Trigonal W4RuNi from first principles

The starting structure is that of CoSi2 (Fm-3m), with Co replaced by equal parts of Ru and Ni and Si replaced by W in one ordered arrangement.

Method
VASP relaxed the cell in PBEsol, with PBE PAW potentials (Ni, Ru_pv, W_sv), a 450 eV cutoff, Gaussian smearing of 0.1 eV. A copy was also relaxed with the machine-learned potential SevenNet-l3i5.

Computing times, on virtual CPUs of a shared server
Method | k-points | One run
PBEsol (VASP) | 11×11×11 | 2.5 min on 6 CPUs
SevenNet-l3i5 | n/a | under 1 s on 1 CPU
One run is the wall time to compute the 6-atom cell from scratch, at fixed geometry with those k-points, plus any analysis of its bands, orbitals and charges, which differs between methods.

A machine-learned potential finds that this structure, once disturbed, distorts and gains at least 509 meV per atom. The density of states is a broadened average over interpolated bands, and can be 20% or more from the value at the Fermi level itself. The properties listed below are for a state with no moment on Ni.

Structure
The crystal is trigonal (R-3m). Its primitive cell in POSCAR format:
W4RuNi
1.0
1.9981 3.4607 0
-1.9981 3.4607 0
0 -2.3072 7.1568
Ni Ru W
1 1 4
Direct
0.5 0.5 0.5
0 0 0
0.1248 0.1248 0.3744
0.3843 0.3843 0.1528
0.6157 0.6157 0.8472
0.8752 0.8752 0.6256

Properties
Formation energy (eV/atom): PBEsol gives 0.825, SevenNet-l3i5 gives 0.710
Volume per atom (Å³): PBEsol gives 16.50, SevenNet-l3i5 gives 17.19
Density of states at E_F (states/eV per atom): PBEsol gives 1.01

It has no band gap in PBEsol, and the states at the Fermi level are mainly W d.

Stability
At 0 K, SevenNet-l3i5 finds it unstable against strain. In PBEsol it is unstable against its elements.